Relaxed structures: WRhNi2

In WRhNi2, a fraction x of the W atoms was replaced by Nb. Every composition used one cell of 16 atoms with 4 of these sites, and the atoms and the lattice relaxed.

WRhNi2 (P4/mmm), relaxed in HISS:
{"group": "P4/mmm", "cell": {"a": 3.632, "c": 3.72}, "sites": [["Ni", "2e", 0, 0.5, 0.5], ["Rh", "1c", 0.5, 0.5, 0], ["W", "1a", 0, 0, 0]]}

NbW3Rh4Ni8 (I4/mmm), relaxed in PBEsol:
{"group": "I4/mmm", "cell": {"a": 7.346, "c": 7.413}, "sites": [["Nb", "2a", 0, 0, 0], ["Ni", "16n", 0, 0.2531, 0.2516], ["Rh", "8h", 0.2485, 0.2485, 0.5], ["W", "2b", 0, 0, 0.5], ["W", "4c", 0, 0.5, 0]]}

NbW3Rh4Ni8 (I4/mmm), relaxed in HSE06:
{"group": "I4/mmm", "cell": {"a": 7.306, "c": 7.504}, "sites": [["Nb", "2a", 0, 0, 0], ["Ni", "16n", 0, 0.2531, 0.2516], ["Rh", "8h", 0.2481, 0.2481, 0.5], ["W", "2b", 0, 0, 0.5], ["W", "4c", 0, 0.5, 0]]}

NbWRh2Ni4 (Cmmm), relaxed in r2SCAN:
{"group": "Cmmm", "cell": {"a": 7.368, "b": 7.496, "c": 3.689}, "sites": [["Nb", "2a", 0, 0, 0], ["Ni", "4e", 0.25, 0.25, 0], ["Ni", "4j", 0, 0.2537, 0.5], ["Rh", "4h", 0.2471, 0.5, 0.5], ["W", "2b", 0, 0.5, 0]]}

NbWRh2Ni4 (Cmmm), relaxed in PBEsol:
{"group": "Cmmm", "cell": {"a": 7.345, "b": 7.457, "c": 3.676}, "sites": [["Nb", "2a", 0, 0, 0], ["Ni", "4e", 0.25, 0.25, 0], ["Ni", "4j", 0, 0.2533, 0.5], ["Rh", "4h", 0.2473, 0.5, 0.5], ["W", "2b", 0, 0.5, 0]]}

NbWRh2Ni4 (Cmmm), relaxed in HSE06:
{"group": "Cmmm", "cell": {"a": 7.31, "b": 7.538, "c": 3.659}, "sites": [["Nb", "2a", 0, 0, 0], ["Ni", "4e", 0.25, 0.25, 0], ["Ni", "4j", 0, 0.2527, 0.5], ["Rh", "4h", 0.2463, 0.5, 0.5], ["W", "2b", 0, 0.5, 0]]}

NbWRh2Ni4 (Cmmm), relaxed in HISS:
{"group": "Cmmm", "cell": {"a": 7.273, "b": 7.522, "c": 3.641}, "sites": [["Nb", "2a", 0, 0, 0], ["Ni", "4e", 0.25, 0.25, 0], ["Ni", "4j", 0, 0.2525, 0.5], ["Rh", "4h", 0.2459, 0.5, 0.5], ["W", "2b", 0, 0.5, 0]]}

Nb3WRh4Ni8 (I4/mmm), relaxed in PBEsol:
{"group": "I4/mmm", "cell": {"a": 7.352, "c": 7.495}, "sites": [["Nb", "2a", 0, 0, 0], ["Nb", "4c", 0, 0.5, 0], ["Ni", "16n", 0, 0.2475, 0.2516], ["Rh", "8h", 0.2487, 0.2487, 0.5], ["W", "2b", 0, 0, 0.5]]}

Nb3WRh4Ni8 (I4/mmm), relaxed in HSE06:
{"group": "I4/mmm", "cell": {"a": 7.323, "c": 7.566}, "sites": [["Nb", "2a", 0, 0, 0], ["Nb", "4c", 0, 0.5, 0], ["Ni", "16n", 0, 0.2478, 0.2511], ["Rh", "8h", 0.2482, 0.2482, 0.5], ["W", "2b", 0, 0, 0.5]]}

NbRhNi2 (P4/mmm), relaxed in HISS:
{"group": "P4/mmm", "cell": {"a": 3.652, "c": 3.779}, "sites": [["Nb", "1a", 0, 0, 0], ["Ni", "2e", 0, 0.5, 0.5], ["Rh", "1c", 0.5, 0.5, 0]]}
